Computed properties of Ta3Nb4Mo (Im-3m)

This crystal was derived from Ta3Mo5 (Im-3m) by replacing 80% of the Mo by Nb in an ordered pattern.

The geometry is from r2SCAN (500 eV cutoff) under symmetry constraints. Values from the hybrid HSE06, PBEsol and the hybrid HSE12+SOC follow a separate relaxation.

Computing times, on virtual CPUs of a shared AMD EPYC server
Method | k-points | One run
r2SCAN | 9×9×9 | 38 s on 1 CPU
PBEsol | 9×9×9 | 21 s on 1 CPU
HSE06 | 7×7×7 | 29 s on 8 CPUs
HSE12+SOC | 7×7×7 | 2.1 min on 16 CPUs
One run is the wall time to compute the 8-atom cell from scratch, at fixed geometry with those k-points, plus any analysis of its bands, orbitals and charges, which differs between methods.

r2SCAN: This metal's shear constants change too much with the k-mesh or smearing to give. HSE06 tends to make a metal's bands too wide and its moments too large, so a GGA is often nearer to measurement. HSE12+SOC tends to make a metal's bands too wide and its moments too large, so a GGA is often nearer to measurement. HSE12 is a refit of the screened hybrid HSE06, with more exact exchange. The density of states is a broadened average over interpolated bands, and can be 20% or more from the value at the Fermi level itself.

The crystal is cubic (Im-3m). Its primitive cell in POSCAR format:
Ta3Nb4Mo
1.0
-3.2814 3.2814 3.2814
3.2814 -3.2814 3.2814
3.2814 3.2814 -3.2814
Mo Nb Ta
1 4 3
Direct
0 0 0
0.5 0.5 0.5
0.5 0 0
0 0 0.5
0 0.5 0
0 0.5 0.5
0.5 0 0.5
0.5 0.5 0

Property | r2SCAN | HSE06 | PBEsol | HSE12+SOC
Formation energy (eV/atom) | −0.016 | −0.015 | −0.020 | n/a
Volume per atom (Å³) | 17.67 | 17.60 | 17.26 | 17.60
Bulk modulus (GPa) | 198 | 200 | 202 | n/a
Density of states within 0.4 eV of E_F (states/eV per atom) | 1.23 | 1.05 | 1.24 | 0.98

It has no band gap in r2SCAN, and the states at the Fermi level are mainly Nb d and Ta d. It has none in HSE06 or HSE12+SOC either.

At 0 K, PBEsol finds no imaginary vibration at the zone centre. Its r2SCAN energy of mixing from Ta3Mo5 and Ta3Nb5 in the Im-3m structure is +16 meV/atom.